Relaxed structures from a DFT study of H on C's site in C (Fd-3m); H relaxed off the site

They can include metastable forms, forms that only their symmetry keeps from distorting, and reference structures, such as a clean host or a free molecule. Many lattices were held, and may come from another functional.

A supercell with the defect (63 C and 1 H atoms, charge +1), relaxed in r2SCAN:
64
Lattice="0 0 7.1222 0 -7.1222 0 7.1222 0 0" pbc="T T T"
H 0.808 -6.314 0.082
C 4.003 -6.677 0.445
C 2.249 -4.873 0.423
C 5.805 -4.921 0.438
C 0.445 -3.119 0.445
C 4.009 -3.112 0.44
C 2.201 -1.317 0.438
C 5.785 -1.336 0.455
C 3.11 -5.786 1.321
C 1.336 -4.012 1.321
C 4.89 -4.004 1.343
C 3.117 -2.232 1.343
C 6.676 -2.236 1.336
C 4.886 -0.445 1.336
C 6.575 -5.735 1.437
C 1.386 -0.546 1.436
C 2.201 -6.67 2.207
C 5.785 -6.687 2.227
C 0.452 -4.921 2.207
C 4.003 -4.9 2.223
C 2.221 -3.119 2.223
C 5.785 -3.121 2.227
C 0.435 -1.336 2.227
C 4.001 -1.336 2.227
C 1.332 -5.79 3.116
C 4.885 -5.782 3.127
C 3.115 -4.006 3.112
C 6.669 -4.004 3.122
C 1.34 -2.236 3.127
C 4.894 -2.227 3.118
C 3.117 -0.453 3.122
C 6.676 -0.445 3.126
C 0.445 -6.677 4.009
C 4.009 -6.672 4.003
C 2.229 -4.893 3.997
C 5.789 -4.9 4.009
C 0.449 -3.112 4.003
C 4.006 -3.115 4.006
C 2.221 -1.333 4.009
C 5.785 -1.336 4.011
C 3.132 -5.782 4.88
C 6.691 -5.786 4.902
C 1.34 -3.99 4.88
C 4.9 -4.006 4.897
C 3.115 -2.222 4.897
C 6.669 -2.232 4.895
C 4.89 -0.453 4.895
C 1.336 -0.431 4.902
C 2.249 -6.655 5.763
C 5.805 -6.67 5.811
C 0.466 -4.873 5.763
C 4.015 -4.893 5.783
C 2.229 -3.106 5.783
C 5.789 -3.119 5.791
C 0.452 -1.317 5.811
C 4.003 -1.333 5.791
C 1.415 -5.707 6.597
C 6.575 -0.546 6.626
C 4.896 -5.79 6.68
C 3.132 -3.99 6.672
C 6.691 -4.012 6.676
C 1.332 -2.225 6.68
C 4.885 -2.236 6.672
C 3.11 -0.431 6.676

A supercell with the defect (215 C and 1 H atoms, charge +1), relaxed in r2SCAN:
216
Lattice="0 0 10.6834 0 -10.6834 0 10.6834 0 0" pbc="T T T"
H 0.81 -9.873 0.08
C 4.005 -10.236 0.442
C 7.565 -10.241 0.448
C 5.788 -8.457 0.444
C 9.368 -8.483 0.439
C 2.253 -8.431 0.421
C 0.448 -6.679 0.442
C 4.016 -6.667 0.44
C 7.569 -6.68 0.443
C 2.226 -4.896 0.444
C 5.788 -4.896 0.444
C 9.348 -4.9 0.446
C 0.443 -3.118 0.448
C 4.004 -3.115 0.443
C 7.561 -3.122 0.449
C 2.2 -1.316 0.439
C 5.784 -1.336 0.446
C 9.344 -1.339 0.454
C 3.112 -9.346 1.32
C 6.674 -9.349 1.336
C 1.338 -7.571 1.32
C 4.896 -7.566 1.333
C 8.451 -7.564 1.345
C 3.117 -5.787 1.333
C 6.677 -5.788 1.337
C 10.239 -5.789 1.334
C 1.334 -4.01 1.336
C 4.895 -4.007 1.337
C 8.456 -4.01 1.337
C 3.119 -2.232 1.345
C 6.673 -2.228 1.337
C 10.235 -2.237 1.338
C 4.894 -0.444 1.334
C 8.446 -0.448 1.338
C 10.136 -9.296 1.438
C 1.387 -0.547 1.438
C 2.2 -10.232 2.206
C 5.784 -10.239 2.226
C 9.344 -10.247 2.229
C 0.451 -8.483 2.206
C 4.003 -8.46 2.222
C 7.565 -8.46 2.228
C 2.224 -6.681 2.222
C 5.786 -6.678 2.225
C 9.349 -6.681 2.225
C 0.444 -4.9 2.226
C 4.005 -4.898 2.225
C 7.566 -4.899 2.227
C 2.223 -3.119 2.228
C 5.784 -3.117 2.227
C 9.345 -3.12 2.228
C 0.436 -1.339 2.229
C 4.003 -1.335 2.225
C 7.563 -1.338 2.228
C 1.33 -9.353 3.117
C 4.893 -9.348 3.114
C 8.439 -9.343 3.135
C 3.114 -7.569 3.112
C 6.673 -7.566 3.118
C 10.228 -7.564 3.123
C 1.335 -5.79 3.114
C 4.896 -5.788 3.115
C 8.455 -5.787 3.118
C 3.117 -4.01 3.118
C 6.676 -4.008 3.117
C 10.237 -4.01 3.118
C 1.34 -2.244 3.135
C 4.896 -2.228 3.118
C 8.455 -2.228 3.118
C 3.119 -0.455 3.123
C 6.673 -0.446 3.118
C 10.235 -0.448 3.127
C 0.443 -10.241 4.008
C 4.004 -10.236 4.005
C 7.561 -10.242 4.012
C 2.224 -8.46 4.002
C 5.785 -8.458 4.006
C 9.346 -8.46 4.009
C 0.448 -6.68 4.005
C 4.006 -6.678 4.003
C 7.567 -6.679 4.007
C 2.225 -4.898 4.006
C 5.786 -4.898 4.006
C 9.347 -4.899 4.008
C 0.441 -3.122 4.012
C 4.005 -3.117 4.007
C 7.566 -3.118 4.008
C 2.223 -1.338 4.009
C 5.784 -1.337 4.008
C 9.345 -1.338 4.01
C 3.115 -9.348 4.894
C 6.674 -9.347 4.899
C 10.238 -9.349 4.9
C 1.335 -7.568 4.894
C 4.896 -7.567 4.894
C 8.456 -7.566 4.9
C 3.117 -5.787 4.894
C 6.677 -5.787 4.897
C 10.237 -5.788 4.897
C 1.336 -4.009 4.899
C 4.896 -4.007 4.897
C 8.456 -4.008 4.898
C 3.117 -2.228 4.9
C 6.676 -2.227 4.898
C 10.237 -2.228 4.901
C 1.334 -0.446 4.9
C 4.895 -0.447 4.897
C 8.456 -0.446 4.901
C 2.226 -10.238 5.786
C 5.788 -10.237 5.786
C 9.348 -10.239 5.79
C 0.446 -8.457 5.786
C 4.009 -8.456 5.782
C 7.568 -8.458 5.788
C 2.228 -6.675 5.782
C 5.788 -6.677 5.786
C 9.349 -6.678 5.788
C 0.446 -4.896 5.786
C 4.007 -4.896 5.786
C 7.568 -4.898 5.788
C 2.225 -3.116 5.788
C 5.786 -3.116 5.788
C 9.347 -3.117 5.789
C 0.444 -1.336 5.79
C 4.005 -1.335 5.788
C 7.566 -1.337 5.789
C 1.339 -9.345 6.675
C 4.902 -9.346 6.672
C 8.46 -9.348 6.68
C 3.12 -7.563 6.67
C 6.679 -7.567 6.677
C 10.241 -7.566 6.677
C 1.337 -5.781 6.672
C 4.898 -5.785 6.675
C 8.458 -5.788 6.678
C 3.117 -4.004 6.677
C 6.677 -4.007 6.677
C 10.237 -4.007 6.678
C 1.335 -2.223 6.68
C 4.896 -2.225 6.678
C 8.455 -2.228 6.678
C 3.117 -0.442 6.677
C 6.677 -0.447 6.678
C 10.239 -0.444 6.68
C 0.448 -10.236 7.569
C 4.016 -10.234 7.557
C 7.569 -10.236 7.57
C 2.234 -8.45 7.556
C 5.791 -8.456 7.565
C 9.352 -8.46 7.571
C 0.45 -6.667 7.557
C 4.01 -6.674 7.564
C 7.57 -6.678 7.568
C 2.228 -4.892 7.565
C 5.788 -4.896 7.567
C 9.349 -4.898 7.568
C 0.448 -3.115 7.57
C 4.006 -3.113 7.568
C 7.567 -3.117 7.569
C 2.224 -1.332 7.571
C 5.786 -1.335 7.568
C 9.349 -1.335 7.571
C 3.137 -9.341 8.437
C 1.342 -7.547 8.437
C 6.679 -9.348 8.459
C 10.253 -9.346 8.462
C 4.903 -7.563 8.454
C 8.462 -7.569 8.46
C 3.12 -5.78 8.454
C 6.679 -5.787 8.457
C 10.241 -5.787 8.457
C 1.335 -4.004 8.459
C 4.896 -4.004 8.457
C 8.456 -4.01 8.457
C 3.114 -2.222 8.46
C 6.673 -2.228 8.457
C 10.228 -2.232 8.455
C 8.451 -0.455 8.455
C 1.338 -0.43 8.462
C 4.896 -0.442 8.457
C 2.253 -10.214 9.321
C 5.788 -10.238 9.347
C 4.017 -8.45 9.34
C 7.571 -8.46 9.35
C 0.469 -8.431 9.321
C 2.234 -6.666 9.34
C 5.791 -6.675 9.346
C 9.352 -6.681 9.35
C 0.446 -4.896 9.347
C 4.009 -4.892 9.346
C 7.568 -4.898 9.348
C 2.224 -3.112 9.35
C 5.785 -3.116 9.348
C 4.003 -1.332 9.35
C 9.368 -10.232 9.373
C 9.346 -3.119 9.35
C 0.451 -1.316 9.373
C 7.565 -1.338 9.35
C 8.457 -9.353 10.244
C 1.417 -9.266 10.157
C 4.899 -9.345 10.235
C 6.679 -7.568 10.238
C 10.253 -7.571 10.236
C 3.137 -7.547 10.232
C 1.339 -5.784 10.235
C 4.902 -5.781 10.237
C 8.46 -5.79 10.239
C 3.115 -4.004 10.238
C 6.674 -4.009 10.238
C 10.238 -4.01 10.239
C 1.33 -2.226 10.244
C 4.893 -2.223 10.239
C 8.439 -2.244 10.234
C 10.136 -0.547 10.187
C 3.112 -0.43 10.236
C 6.674 -0.446 10.239

A supercell with the defect (63 C and 1 H atoms, charge +1), relaxed in HSE06 with r2SCAN's correction to the forces for the k-mesh:
64
Lattice="0 0 7.0868 0 -7.0868 0 7.0868 0 0" pbc="T T T"
H 0.801 -6.279 0.083
C 3.984 -6.645 0.442
C 5.777 -4.898 0.434
C 2.24 -4.848 0.421
C 0.444 -3.105 0.442
C 3.991 -3.098 0.438
C 2.191 -1.313 0.434
C 5.755 -1.334 0.455
C 3.093 -5.756 1.316
C 1.33 -3.991 1.316
C 4.866 -3.986 1.337
C 3.1 -2.219 1.336
C 6.641 -2.226 1.331
C 4.859 -0.444 1.331
C 6.543 -5.711 1.43
C 1.373 -0.542 1.429
C 5.756 -6.659 2.217
C 2.19 -6.636 2.196
C 0.452 -4.898 2.196
C 3.984 -4.878 2.211
C 2.211 -3.105 2.211
C 5.757 -3.108 2.215
C 0.431 -1.334 2.218
C 3.981 -1.332 2.215
C 1.325 -5.76 3.102
C 4.861 -5.753 3.112
C 3.1 -3.985 3.097
C 6.636 -3.986 3.106
C 1.332 -2.224 3.111
C 4.869 -2.216 3.104
C 3.099 -0.449 3.106
C 6.641 -0.444 3.113
C 0.444 -6.645 3.989
C 3.991 -6.641 3.982
C 2.219 -4.869 3.976
C 5.762 -4.878 3.989
C 0.448 -3.098 3.982
C 3.988 -3.101 3.985
C 2.211 -1.327 3.989
C 5.757 -1.332 3.992
C 3.115 -5.752 4.857
C 6.657 -5.756 4.879
C 1.333 -3.969 4.856
C 4.875 -3.985 4.873
C 3.1 -2.21 4.873
C 6.636 -2.219 4.873
C 1.329 -0.429 4.88
C 4.866 -0.449 4.873
C 2.239 -6.624 5.733
C 0.465 -4.848 5.732
C 5.777 -6.636 5.783
C 3.996 -4.869 5.753
C 2.219 -3.092 5.753
C 5.762 -3.105 5.761
C 0.452 -1.313 5.782
C 3.984 -1.327 5.762
C 4.87 -5.76 6.648
C 1.409 -5.674 6.564
C 3.116 -3.969 6.64
C 6.657 -3.991 6.643
C 1.325 -2.215 6.647
C 4.861 -2.224 6.641
C 6.544 -0.543 6.599
C 3.093 -0.429 6.644

A supercell with the defect (63 C and 1 H atoms, charge +1), relaxed in PBEsol with r2SCAN's correction to the forces for the k-mesh:
64
Lattice="0 0 7.1099 0 -7.1099 0 7.1099 0 0" pbc="T T T"
H 0.798 -6.317 0.091
C 3.997 -6.667 0.444
C 2.246 -4.866 0.424
C 5.796 -4.914 0.436
C 0.445 -3.115 0.444
C 4.003 -3.108 0.44
C 2.198 -1.315 0.436
C 5.776 -1.335 0.456
C 3.104 -5.775 1.321
C 1.333 -4.005 1.321
C 4.881 -3.997 1.341
C 3.11 -2.227 1.341
C 6.664 -2.232 1.335
C 4.876 -0.444 1.335
C 6.564 -5.726 1.434
C 1.382 -0.544 1.434
C 2.198 -6.659 2.203
C 5.776 -6.678 2.223
C 0.452 -4.914 2.203
C 3.997 -4.893 2.218
C 2.218 -3.114 2.218
C 5.776 -3.117 2.222
C 0.433 -1.335 2.222
C 3.994 -1.335 2.222
C 1.329 -5.779 3.112
C 4.877 -5.771 3.122
C 3.11 -3.998 3.107
C 6.657 -3.997 3.118
C 1.337 -2.231 3.122
C 4.885 -2.223 3.113
C 3.111 -0.451 3.117
C 6.664 -0.444 3.123
C 0.445 -6.667 4.002
C 4.004 -6.662 3.995
C 2.226 -4.885 3.989
C 5.781 -4.893 4.001
C 0.449 -3.108 3.995
C 4.001 -3.111 3.998
C 2.218 -1.331 4.001
C 5.776 -1.335 4.005
C 3.126 -5.77 4.873
C 6.678 -5.775 4.895
C 1.338 -3.983 4.873
C 4.891 -3.998 4.889
C 3.11 -2.217 4.889
C 6.657 -2.227 4.888
C 4.881 -0.451 4.888
C 1.333 -0.43 4.895
C 5.796 -6.659 5.801
C 2.246 -6.646 5.752
C 0.465 -4.866 5.753
C 4.009 -4.885 5.772
C 2.226 -3.102 5.772
C 5.781 -3.114 5.781
C 0.453 -1.315 5.801
C 3.997 -1.331 5.78
C 1.412 -5.698 6.586
C 6.565 -0.544 6.617
C 4.886 -5.779 6.669
C 3.126 -3.983 6.661
C 6.678 -4.005 6.666
C 1.329 -2.222 6.669
C 4.877 -2.231 6.662
C 3.104 -0.43 6.665
